MnMg2In (Fm-3m)

This crystal was built from MnCu2In (Fm-3m) by replacing Cu by Mg.

VASP relaxed the cell in PBE, with PBE PAW potentials (Mg, Mn_pv, In_d), a 500 eV cutoff, Gaussian smearing of 0.1 eV. A copy was also relaxed with the machine-learned potential MACE-MPA-0 and r2SCAN (GPAW).

Computing times, on virtual CPUs of a shared server
Method | k-points | One run
PBE (VASP) | 10×10×10 | not given
r2SCAN (GPAW) | 10×10×10 | 3.3 min on 8 CPUs
MACE-MPA-0 | n/a | under 1 s on 1 CPU
One run is the wall time to compute the 4-atom cell from scratch, at fixed geometry with those k-points, plus any analysis of its bands, orbitals and charges, which differs between methods.

A machine-learned potential finds that this structure, once disturbed, distorts and gains at least 49 meV per atom. The density of states is a broadened average over interpolated bands, and can be 20% or more from the value at the Fermi level itself. The formation energy's elemental references include antiferromagnetic fcc Mn. The Fermi velocity is from interpolated bands, which at times puts it 10 to 20% too low. Bulk MnMg2In was computed with parallel spins. At its relaxed geometry under PBE, the lower of two antiparallel starts ends about 35 meV per magnetic atom higher, and no other order was tried.

The crystal is cubic (Fm-3m). Its primitive cell in POSCAR format:
MnMg2In
1.0
0 3.4256 3.4256
3.4256 0 3.4256
3.4256 3.4256 0
Mn Mg In
1 2 1
Direct
0.5 0.5 0.5
0.75 0.75 0.75
0.25 0.25 0.25
0 0 0

Property | PBE | MACE-MPA-0 | r2SCAN
Formation energy (eV/atom) | 0.150 | 0.150 | n/a
Spin moment per atom (μB) | 0.96 | n/a | 1.07
Volume per atom (Å³) | 20.10 | 19.98 | 20.25
Bulk modulus (GPa) | 48 | n/a | 49
Density of states at E_F (states/eV per atom) | 0.64 | n/a | 0.49
Shear modulus (GPa) | 13 | n/a | 17
Highest phonon at Γ (cm⁻¹) | 216 | 190 | n/a
Mean Fermi velocity (10⁵ m/s) | 5.4 | n/a | 7.8

It has no band gap in PBE, and the states at the Fermi level are mainly Mn d.

At 0 K, PBE finds no imaginary vibration at the zone centre, though MACE-MPA-0 finds almost no stiffness against one strain. In PBE it is unstable against its elements.